Relaxed structures: SrGaSi

In SrGaSi, one Ga atom in 8 was replaced by Al or In. All runs used one cell of 24 atoms, in which the atoms and the lattice relaxed.

SrGaSi (P-6m2), relaxed in HISS:
{"group": "P-6m2", "cell": {"a": 4.162, "c": 4.757}, "sites": [["Ga", "1b", 0, 0, 0.5], ["Si", "1d", "1/3", "2/3", 0.5], ["Sr", "1e", "2/3", "1/3", 0]]}

Al substituting for Ga in SrGaSi (P-6m2), 1 in 8, relaxed in r2SCAN:
{"group": "P-6m2", "cell": {"a": 8.378, "c": 9.479}, "sites": [["Al", "1a", 0, 0, 0], ["Ga", "1b", 0, 0, 0.5], ["Ga", "3j", 0, 0.5, 0], ["Ga", "3k", 0.0005, 0.5003, 0.5], ["Si", "1e", "2/3", "1/3", 0], ["Si", "1f", "2/3", "1/3", 0.5], ["Si", "3j", 0.1674, 0.3348, 0], ["Si", "3k", 0.1668, 0.3335, 0.5], ["Sr", "2h", "1/3", "2/3", 0.2494], ["Sr", "6n", 0.3353, 0.1676, 0.2508]]}

Al substituting for Ga in SrGaSi (P-6m2), 1 in 8, relaxed in PBEsol:
{"group": "P-6m2", "cell": {"a": 8.346, "c": 9.272}, "sites": [["Al", "1a", 0, 0, 0], ["Ga", "1b", 0, 0, 0.5], ["Ga", "3j", 0.5001, 0.0001, 0], ["Ga", "3k", 0.0005, 0.5002, 0.5], ["Si", "1e", "2/3", "1/3", 0], ["Si", "1f", "2/3", "1/3", 0.5], ["Si", "3j", 0.1675, 0.335, 0], ["Si", "3k", 0.1668, 0.3335, 0.5], ["Sr", "2h", "1/3", "2/3", 0.2494], ["Sr", "6n", 0.3351, 0.1676, 0.2507]]}

Al substituting for Ga in SrGaSi (P-6m2), 1 in 8, relaxed in HISS:
{"group": "P-6m2", "cell": {"a": 8.343, "c": 9.52}, "sites": [["Al", "1a", 0, 0, 0], ["Ga", "1b", 0, 0, 0.5], ["Ga", "3j", 0.5, 0, 0], ["Ga", "3k", 0.0005, 0.5002, 0.5], ["Si", "1e", "2/3", "1/3", 0], ["Si", "1f", "2/3", "1/3", 0.5], ["Si", "3j", 0.1673, 0.3347, 0], ["Si", "3k", 0.1668, 0.3335, 0.5], ["Sr", "2h", "1/3", "2/3", 0.2493], ["Sr", "6n", 0.335, 0.1675, 0.2507]]}

Al substituting for Ga in SrGaSi (P-6m2), 1 in 8, relaxed in HSE06:
{"group": "P-6m2", "cell": {"a": 8.389, "c": 9.489}, "sites": [["Al", "1a", 0, 0, 0], ["Ga", "1b", 0, 0, 0.5], ["Ga", "3j", 0, 0.5, 0], ["Ga", "3k", 0.0005, 0.5002, 0.5], ["Si", "1e", "2/3", "1/3", 0], ["Si", "1f", "2/3", "1/3", 0.5], ["Si", "3j", 0.1671, 0.3342, 0], ["Si", "3k", 0.1667, 0.3335, 0.5], ["Sr", "2h", "1/3", "2/3", 0.2493], ["Sr", "6n", 0.3349, 0.1675, 0.2506]]}

In substituting for Ga in SrGaSi (P-6m2), 1 in 8, relaxed in r2SCAN:
{"group": "P-6m2", "cell": {"a": 8.434, "c": 9.476}, "sites": [["Ga", "1b", 0, 0, 0.5], ["Ga", "3j", 0.5003, 0.0006, 0], ["Ga", "3k", 0.0005, 0.5003, 0.5], ["In", "1a", 0, 0, 0], ["Si", "1e", "2/3", "1/3", 0], ["Si", "1f", "2/3", "1/3", 0.5], ["Si", "3j", 0.1734, 0.3467, 0], ["Si", "3k", 0.1666, 0.3332, 0.5], ["Sr", "2h", "1/3", "2/3", 0.2516], ["Sr", "6n", 0.3369, 0.1685, 0.2521]]}

In substituting for Ga in SrGaSi (P-6m2), 1 in 8, relaxed in PBEsol:
{"group": "P-6m2", "cell": {"a": 8.401, "c": 9.266}, "sites": [["Ga", "1b", 0, 0, 0.5], ["Ga", "3j", 0.5006, 0.0011, 0], ["Ga", "3k", 0.0006, 0.5003, 0.5], ["In", "1a", 0, 0, 0], ["Si", "1e", "2/3", "1/3", 0], ["Si", "1f", "2/3", "1/3", 0.5], ["Si", "3j", 0.1733, 0.3467, 0], ["Si", "3k", 0.1666, 0.3332, 0.5], ["Sr", "2h", "1/3", "2/3", 0.2515], ["Sr", "6n", 0.3371, 0.1685, 0.252]]}

In substituting for Ga in SrGaSi (P-6m2), 1 in 8, relaxed in HISS:
{"group": "P-6m2", "cell": {"a": 8.397, "c": 9.52}, "sites": [["Ga", "1b", 0, 0, 0.5], ["Ga", "3j", 0.5001, 0.0003, 0], ["Ga", "3k", 0.0005, 0.5003, 0.5], ["In", "1a", 0, 0, 0], ["Si", "1e", "2/3", "1/3", 0], ["Si", "1f", "2/3", "1/3", 0.5], ["Si", "3j", 0.173, 0.346, 0], ["Si", "3k", 0.1666, 0.3332, 0.5], ["Sr", "2h", "1/3", "2/3", 0.2514], ["Sr", "6n", 0.3367, 0.1684, 0.2521]]}

In substituting for Ga in SrGaSi (P-6m2), 1 in 8, relaxed in HSE06:
{"group": "P-6m2", "cell": {"a": 8.447, "c": 9.487}, "sites": [["Ga", "1b", 0, 0, 0.5], ["Ga", "3j", 0.5002, 0.0005, 0], ["Ga", "3k", 0.0006, 0.5003, 0.5], ["In", "1a", 0, 0, 0], ["Si", "1e", "2/3", "1/3", 0], ["Si", "1f", "2/3", "1/3", 0.5], ["Si", "3j", 0.1731, 0.3461, 0], ["Si", "3k", 0.1666, 0.3333, 0.5], ["Sr", "2h", "1/3", "2/3", 0.2513], ["Sr", "6n", 0.3369, 0.1685, 0.2521]]}
